Relaxed structures: Ru3Co

In Ru3Co, every Co atom was replaced by Rh or Ir. Each began in the structure of Ru3Co, and the atoms and the lattice relaxed within its symmetry.

Ru3Co (P-6m2), spin-polarized, relaxed in PBE (VASP) (doubtful):
{"group": "P-6m2", "cell": {"a": 2.691, "c": 8.372}, "sites": [["Co", "1f", "2/3", "1/3", 0.5], ["Ru", "1e", "2/3", "1/3", 0], ["Ru", "2h", "1/3", "2/3", 0.2551]]}

Ru3Ir (P-6m2), relaxed in PBEsol (Quantum ESPRESSO):
{"group": "P-6m2", "cell": {"a": 2.698, "c": 8.558}, "sites": [["Ir", "1f", "2/3", "1/3", 0.5], ["Ru", "1e", "2/3", "1/3", 0], ["Ru", "2h", "1/3", "2/3", 0.2448]]}

Ru3Ir (P-6m2), relaxed in PBE (VASP):
{"group": "P-6m2", "cell": {"a": 2.728, "c": 8.653}, "sites": [["Ir", "1f", "2/3", "1/3", 0.5], ["Ru", "1e", "2/3", "1/3", 0], ["Ru", "2h", "1/3", "2/3", 0.2448]]}

Ru3Rh (P-6m2), held on the lattice of Ru3Co, relaxed in PBEsol (Quantum ESPRESSO):
{"group": "P-6m2", "cell": {"a": 2.659, "c": 8.277}, "sites": [["Rh", "1f", "2/3", "1/3", 0.5], ["Ru", "1e", "2/3", "1/3", 0], ["Ru", "2h", "1/3", "2/3", 0.2462]]}

Ru3Rh (P-6m2), held on the lattice of Ru3Co, relaxed in PBE (VASP):
{"group": "P-6m2", "cell": {"a": 2.691, "c": 8.372}, "sites": [["Rh", "1f", "2/3", "1/3", 0.5], ["Ru", "1e", "2/3", "1/3", 0], ["Ru", "2h", "1/3", "2/3", 0.2461]]}

Ru3Rh (P-6m2), held on the lattice of Ru3Co, relaxed in r2SCAN (VASP):
{"group": "P-6m2", "cell": {"a": 2.676, "c": 8.345}, "sites": [["Rh", "1f", "2/3", "1/3", 0.5], ["Ru", "1e", "2/3", "1/3", 0], ["Ru", "2h", "1/3", "2/3", 0.2457]]}
